Tetragonal Cd4SSeTe2 from first principles

This crystal was derived from Hg4SSeTe2 (I-42m) by replacing Hg by Cd.

Method
The geometry is from r2SCAN (our DFT code, 500 eV cutoff) under symmetry constraints. Single-point runs followed with the hybrid HSE06 (VASP).

Computing times, on virtual CPUs of a shared AMD EPYC server
Method | k-points | One run
r2SCAN (our DFT code) | 5×5×5 | 1.9 min on 1 CPU
mTASK (VASP) | 5×5×5 | not given
r2SCAN+D3(BJ)-ATM (our DFT code) | 5×5×5 | 45 s on 1 CPU
HSE12+SOC (our DFT code) | 3×3×3 | 7.2 min on 6 CPUs
HSE06 (VASP) | 3×3×3 | not given
One run is the wall time to compute the 8-atom cell from scratch, at fixed geometry with those k-points, plus any analysis of its bands, orbitals and charges, which differs between methods. Semilocal runs correct the energies, forces and stresses of HSE06 (VASP) for a coarse k-mesh, and a single run's time leaves them out.

Spin-orbit coupling is left out of the properties listed below, though the crystal holds Te. The formation energy's elemental references include the S8 molecule. For the thermal conductivity, force constants were fitted to randomly displaced supercells, with k-meshes of their own, for the phonons' Boltzmann equation with three-phonon, four-phonon and isotope scattering. The crystal is perfect, ordered and at its 0 K volume, and conduction and scattering by electrons are left out. With r2SCAN or PBEsol, half of about 90 measured crystals came within a fifth and nine in ten within a factor of 2, not counting the softest and most anharmonic, for which no value is given. A random alloy can conduct several times less than an ordered one, and tens of times less if its masses differ widely. A learned potential lacks long-range dipole forces, and is typically 10 to 25% from DFT. The HSE06 k-mesh is coarse, which can put its gap about 0.1 eV off.

Structure
The crystal is tetragonal (I-42m). Its primitive cell in extended XYZ format, in Å:
8
Lattice="-3.1472 3.1472 6.2523 3.1472 -3.1472 6.2523 3.1472 3.1472 -6.2523" pbc="T T T"
S 0 0 6.252
Se 0 0 0
Te 3.147 0 3.126
Te 0 3.147 3.126
Cd 1.527 -1.527 4.838
Cd 1.62 1.62 1.414
Cd -1.527 1.527 4.838
Cd 1.527 1.527 7.666

Properties
Property | Method and value
Band gap (eV) | r2SCAN gives 0.94, HSE06 gives 1.35
Formation energy (eV/atom) | r2SCAN gives −0.655
Volume per atom (Å³) | r2SCAN gives 30.97
Mean lattice thermal conductivity at 300 K (W/(m K)) | r2SCAN gives 4.23

In r2SCAN the gap is direct. mTASK in the program VASP disagrees on the band gap, giving 1.98 eV. All-electron WC in the program FLEUR disagrees on the band gap, giving 0.35 eV.

Stability
At 0 K, r2SCAN finds no imaginary vibration at the zone centre.